Crystal record: Tm3Cr11C4 (Cmmm)

The starting structure is that of Sm3Co11B4 (P6/mmm), with Sm replaced by Tm, Co replaced by Cr, and B replaced by C.

Method
VASP relaxed the atoms and the lattice in PBE, with PBE PAW potentials (C, Cr_pv, Tm_3), a 520 eV cutoff, Gaussian smearing of 0.1 eV and 6×6×3 k-points along the computed cell's own vectors. The spins are collinear and spin–orbit coupling is left out, so no moment has an orbital part. An atom's moment is the part within a sphere round it, so the atoms' moments needn't add up to the cell's. In a test, such moments on V to Ni lay typically 0.2 to 0.4 μB from measured ordered moments. In a test, a search of spin orders like the one below ended with antiparallel spins for three in four known antiferromagnets, and with parallel ones for seven in eight ferromagnets.

Computing times, on virtual CPUs of a shared server
Method | k-points | Work | Runs | Total CPU time
PBE (VASP) | 6×6×3 | 1 cell of 18 atoms, relaxed | 7 | 5.3 h
A total includes any relaxation, mostly from another method's geometry, and further runs for band edges, spin states, other properties or references, whose cells and meshes can differ.

The 4f electrons of Tm are frozen in the core, as in Tm³⁺, so no computed moment includes theirs. By Hund's rules the free ion has 7 μB, from spin and orbit together, and a crystal's field can lower that. The PBE formation energy is against the pure elements, each relaxed by the same method, and has no fitted corrections. In a test on known compounds, such values lay typically 0.05 eV per atom from measured enthalpies, and over 0.18 in one case of ten.

Results
Property | Method and value
Net spin moment of the 18-atom cell, without the 4f electrons of Tm | PBE gives 1.08 μB
Formation energy | PBE gives 0.063 eV/atom
Volume | PBE gives 12.42 Å³ per atom

In PBE the state given has antiparallel spins that don't cancel, and no gap or one of under 0.1 eV. Its spins started with sizes of 3 μB on some of the Cr. The crystal was first relaxed from a start with parallel spins, and one other pattern of signs was then tried at that geometry. That lay 9 meV per atom of Cr below the first state, so it was relaxed in its turn and is the one given. The first had parallel spins, with a net moment of 4.40 μB for this cell. So small a difference leaves the true order open. The relaxation kept the symmetry of the atoms and their starting spins. Any distortions of under 0.02 Å were then averaged out. The crystal started in the space group P6/mmm and ended in Cmmm. That change may belong to this one state at 0 K, and need not be seen in a sample.

As the formation energy is positive, the crystal is unstable against its elements in this method.

Structure
The crystal is orthorhombic (Cmmm). Its 18-atom cell in JSON:
{"lattice_angstrom": [[5.103, -0.0628, 0.0], [-2.6059, 4.5135, 0.0], [0.0, 0.0, 9.7742]], "species": ["C", "C", "C", "C", "Cr", "Cr", "Cr", "Cr", "Cr", "Cr", "Cr", "Cr", "Cr", "Cr", "Cr", "Tm", "Tm", "Tm"], "fractional": [[0.6558, 0.3279, 0.6522], [0.3442, 0.6721, 0.6522], [0.3442, 0.6721, 0.3478], [0.6558, 0.3279, 0.3478], [0.6665, 0.3332, 0.0], [0.3335, 0.6668, 0.0], [0.5, 0.5, 0.5], [0.5, 0.0, 0.5], [0.0, 0.5, 0.5], [0.5, 0.5, 0.7983], [0.5, 0.0, 0.7983], [0.0, 0.5, 0.7965], [0.5, 0.5, 0.2017], [0.5, 0.0, 0.2017], [0.0, 0.5, 0.2035], [0.0, 0.0, 0.0], [0.0, 0.0, 0.655], [0.0, 0.0, 0.345]]}

Spin moments in μB, without the 4f electrons of Tm, in the same order of atoms:
PBE: −0.01 −0.01 −0.01 −0.01 0.03 0.03 1.24 1.24 −1.37 −0.19 −0.19 0.30 −0.19 −0.19 0.30 0.01 0.01 0.01